ZnAuScO4 (R3m)

ZnAuScO4 was modelled from ZnAuGaO4 (R3m; itself made from InGaZnO4 by substitution) by replacing Ga by In, then replacing In by Sc.

How was it computed?
PBEsol: plane-wave DFT (VASP), gave the structure
MACE-MPA-0: machine-learned potential, relaxed for itself

Computing times, on virtual CPUs of a shared server
Method | k-points | One run
PBEsol (VASP) | 13×13×13 | 3.3 min on 2 CPUs
MACE-MPA-0 | n/a | under 1 s on 1 CPU
One run is the wall time to compute the 7-atom cell from scratch, at fixed geometry with those k-points, plus any analysis of its bands, orbitals and charges, which differs between methods.

A machine-learned potential finds that this structure, once disturbed, distorts and gains at least 82 meV per atom. The density of states is a broadened average over interpolated bands, and can be 20% or more from the value at the Fermi level itself.

Where are the atoms?
The crystal is trigonal (R3m). Its primitive cell in POSCAR format:
ZnAuScO4
1.0
1.7251 2.9879 0
-1.7251 2.9879 0
0 -1.992 8.5303
O Zn Sc Au
4 1 1 1
Direct
0.2996 0.2996 0.8988
0.7022 0.7022 0.1066
0.1213 0.1213 0.364
0.8685 0.8685 0.6056
0.2221 0.2221 0.6662
0.7862 0.7862 0.3587
0 0 0.0001

What does the calculation predict?
Method | Formation energy (eV/atom) | Volume per atom (Å³) | Density of states at E_F (states/eV per atom)
PBEsol | −1.567 | 12.56 | 0.26
MACE-MPA-0 | −1.655 | 13.04 | n/a

It has no band gap in PBEsol, and the states at the Fermi level are mainly Au d and O p.

What is known of its stability?
At 0 K, MACE-MPA-0 finds it unstable, with imaginary vibration at the zone centre (down to 134i cm⁻¹).